Crystal record: Au2CuSn3 (Cmcm)

The starting structure is that of AuSn (P6_3/mmc), with 1/3 of the Au replaced by Cu in one ordered arrangement.

Method
We optimised the atoms and lattice with plane-wave r2SCAN in our DFT code, keeping the symmetry. For comparison we relaxed it with PBEsol (our DFT code), the machine-learned potential PET-MAD-S 1.6 and the hybrid HSE06 (our DFT code).

Computing times, on virtual CPUs of a shared AMD EPYC server
Method | k-points | One run
r2SCAN (our DFT code) | 8×6×3 | 81 s on 2 CPUs
r2SCAN (VASP) | 8×6×3 | not given
PBEsol (our DFT code) | 8×6×3 | 86 s on 1 CPU
MS-B86bl (VASP) | 8×6×3 | not given
r2SCAN+SOC (our DFT code) | 8×6×3 | 78 s on 6 CPUs
HSE06 (our DFT code) | 8×6×3 | 69 s on 8 CPUs
PET-MAD-S 1.6 | n/a | under 1 s on 1 CPU
One run is the wall time to compute the 12-atom cell from scratch, at fixed geometry with those k-points, plus any analysis of its bands, orbitals and charges, which differs between methods.

HSE06 tends to make a metal's bands too wide and its moments too large, so a GGA is often nearer to measurement. The density of states is a broadened average over interpolated bands, and can be 20% or more from the value at the Fermi level itself. The k-mesh alone can make changes of about 3% in the density of states, so its trend here is hardly resolved.

Structure
{"space_group": "Cmcm (No. 63)", "abc_angstrom": [4.232, 22.477, 5.456], "angles": [90, 90, 90], "sites": [["Cu", "4b", 0, 0.5, 0], ["Sn", "4c", 0, 0.6025, 0.25], ["Sn", "4c", 0, 0.2762, 0.25], ["Sn", "4c", 0, 0.0484, 0.75], ["Au", "8f", 0, 0.1633, 0.5001]]}

Properties
Property | r2SCAN | PBEsol | PET-MAD-S 1.6 | HSE06
Formation energy (eV/atom) | −0.066 | −0.145 | −0.054 | −0.078
Bulk modulus (GPa) | n/a | 90 | 82 | 81
Density of states within 0.4 eV of E_F (states/eV per atom) | 0.37 | 0.38 | n/a | 0.33

Stability
At 0 K, HSE06 finds no imaginary vibration at the zone centre.